Relaxed structures: YTiO3

In YTiO3, every Ti atom was replaced by V or Cr. Each began in the structure of YTiO3, and the atoms and the lattice relaxed within its symmetry.

YCrO3 (Pm-3m), spin-polarized, not the ground state, unstable to distortion according to a learned potential, relaxed in PBEsol (VASP):
{"group": "Pm-3m", "cell": {"a": 3.774}, "sites": [["Cr", "1b", 0.5, 0.5, 0.5], ["O", "3c", 0, 0.5, 0.5], ["Y", "1a", 0, 0, 0]]}

YCrO3 (Pm-3m), held on the lattice of YTiO3, spin-polarized, relaxed in PBEsol (VASP):
{"group": "Pm-3m", "cell": {"a": 3.842}, "sites": [["Cr", "1b", 0.5, 0.5, 0.5], ["O", "3c", 0, 0.5, 0.5], ["Y", "1a", 0, 0, 0]]}
